Crystal record: Zr4Se3S (I4mm)

Zr4Se3S was derived from ZrS (P4/nmm) by replacing 75% of the S by Se in an ordered pattern.

The geometry is from r2SCAN (our DFT code, 500 eV cutoff) under symmetry constraints. Values from the hybrid HSE06 (our DFT code) and PBEsol (our DFT code) follow a separate relaxation.

Computing times, on virtual CPUs of a shared AMD EPYC server
Method | k-points | One run
r2SCAN (our DFT code) | 8×8×8 | 93 s on 1 CPU
PBEsol (our DFT code) | 8×8×8 | 59 s on 1 CPU
LAK (VASP) | 8×8×8 | not given
HSE06 (our DFT code) | 7×7×7 | 82 s on 8 CPUs
RPA@r2SCAN (VASP) | n/a | not given
One run is the wall time to compute the 8-atom cell from scratch, at fixed geometry with those k-points, plus any analysis of its bands, orbitals and charges, which differs between methods. The RPA's time for a cell covers about twenty starts of its program, on the primitive cell and several k-meshes, which count as one run.

The formation energy's elemental references include the S8 molecule. HSE06 tends to make a metal's bands too wide and its moments too large, so a GGA is often nearer to measurement. The density of states is a broadened average over interpolated bands, and can be 20% or more from the value at the Fermi level itself.

The crystal is tetragonal (I4mm). Its primitive cell in JSON:
{"lattice_angstrom": [[-3.6372, 3.6372, 0.0], [-3.6372, -3.6372, 0.0], [3.6372, 0.0, 6.106]], "species": ["Se", "Se", "Se", "S", "Zr", "Zr", "Zr", "Zr"], "fractional": [[0.0947, 0.0947, 0.6894], [0.4044, 0.9044, 0.3089], [0.9044, 0.4044, 0.3089], [0.6096, 0.6096, 0.7192], [0.8279, 0.8279, 0.1558], [0.3277, 0.3277, 0.1554], [0.6656, 0.1656, 0.8312], [0.1656, 0.6656, 0.8312]]}

Method | Formation energy (eV/atom) | Volume per atom (Å³) | Bulk modulus (GPa) | Density of states within 0.4 eV of E_F (states/eV per atom)
r2SCAN | −1.461 | 20.19 | n/a | 0.58
HSE06 | −1.434 | 19.74 | n/a | 0.46
PBEsol | −1.376 | 19.14 | 100 | 0.60

It has no band gap in r2SCAN, and the states at the Fermi level are mainly Zr d. It has none in HSE06 either. The tight-binding model GFN1-xTB disagrees on the density of states within 0.4 eV of E_F, giving 3.70 states/eV per atom.

At 0 K, HSE06 finds it unstable, with imaginary vibration at the zone centre (down to 105i cm⁻¹). Its r2SCAN energy of mixing from ZrS and ZrSe in the P4/nmm structure is +14 meV/atom. The RPA's numerical error is about 5 meV per atom in a crystal with a clear gap and 15 in one without, or at times three times that, so it doesn't resolve smaller differences. In RPA@r2SCAN (VASP), at the r2SCAN geometry, this crystal's formation energy from the elements is −1.431 eV/atom, and its energy of mixing from ZrS and ZrSe in the P4/nmm structure is 22.3 meV/atom.